Computed properties of CaCu2SiP (I4mm)

CaCu2SiP was built from CaCo2SiP (I4mm) by replacing Co by Cu.

Our DFT code relaxed the cell in r2SCAN, with our DFT code's soft PAW datasets, plane waves to 500 eV, Gaussian smearing of 0.1 eV. A copy was also relaxed with the hybrid HSE06 (our DFT code).

Computing times, on virtual CPUs of a shared AMD EPYC server
Method | k-points | One run
r2SCAN (our DFT code) | 10×10×10 | 70 s on 1 CPU
rSCAN (VASP) | 10×10×10 | not given
HSE06 (our DFT code) | 8×8×8 | 63 s on 4 CPUs
HISS (our DFT code) | 8×8×8 | 59 s on 4 CPUs
One run is the wall time to compute the 5-atom cell from scratch, at fixed geometry with those k-points, plus any analysis of its bands, orbitals and charges, which differs between methods.

The formation energy's elemental references include orthorhombic P. The plasma energy is the unscreened one, from the bands' slopes on the Fermi surface, which was sampled on a fine grid of its own, and not on the k-mesh. It is not the plasmon's energy, which is shifted by transitions between bands. Among metals that have been measured, Drude fits to optical data mostly come within 10% of such values for simple and noble metals. They are up to about 40% lower for transition metals and their compounds, and lower still for strongly correlated ones. The mean over directions is a root mean square. The resistivity is only the part that phonons cause in a perfect, ordered crystal, by the Boltzmann equation with harmonic phonons and no thermal expansion. In tests, half of 74 compounds measured 1.1 to 2 times r2SCAN's value, or 1.2 to 2.1 times PBEsol's, in part from their defects. A quarter measured more, carbides often several times as much, and a few about a third less than was computed. The mean over directions is the inverse of the mean conductivity, and is near a polycrystal's value. HSE06 tends to make a metal's bands too wide and its moments too large, so a GGA is often nearer to measurement.

The crystal is tetragonal (I4mm). Its primitive cell in POSCAR format:
CaCu2SiP
1.0
0 -3.9909 0
-3.9909 0 0
1.9954 -1.9954 -4.9145
Si P Ca Cu
1 1 1 2
Direct
0.3772 0.6228 0.2455
0.6101 0.3899 0.7798
0.0003 0.9997 0.9994
0.7484 0.7516 0.5032
0.2484 0.2516 0.5032

Method | Formation energy (eV/atom) | Volume per atom (Å³) | Resistivity from phonons at 300 K (mean over directions), in μΩ cm | Drude plasma energy (mean over directions), in eV
r2SCAN | −0.597 | 15.65 | 10.8 | 4.74
HSE06 | −0.557 | 15.95 | n/a | n/a

It has no band gap in r2SCAN. It has none in HSE06 or HISS either.

At 0 K, r2SCAN finds no imaginary vibration in a supercell of 320 atoms.